Relaxed structures: HfNb4N5

In HfNb4N5 at 3 GPa, every Nb atom was replaced by V or Ta. Each began in the structure of HfNb4N5, and the atoms and the lattice relaxed at 3 GPa within its symmetry.

HfV4N5 (I4/mmm), at 3 GPa, relaxed in PBE (VASP):
{"group": "I4/mmm", "cell": {"a": 2.972, "c": 21.344}, "sites": [["Hf", "2a", 0, 0, 0], ["N", "2b", 0, 0, 0.5], ["N", "4e", 0, 0, 0.1025], ["N", "4e", 0, 0, 0.2959], ["V", "4e", 0, 0, 0.1973], ["V", "4e", 0, 0, 0.3886]]}

HfTa4N5 (I4/mmm), at 3 GPa, relaxed in PBE (VASP) (doubtful):
{"group": "I4/mmm", "cell": {"a": 3.113, "c": 22.542}, "sites": [["Hf", "2a", 0, 0, 0], ["N", "2b", 0, 0, 0.5], ["N", "4e", 0, 0, 0.0958], ["N", "4e", 0, 0, 0.2933], ["Ta", "4e", 0, 0, 0.1931], ["Ta", "4e", 0, 0, 0.3941]]}
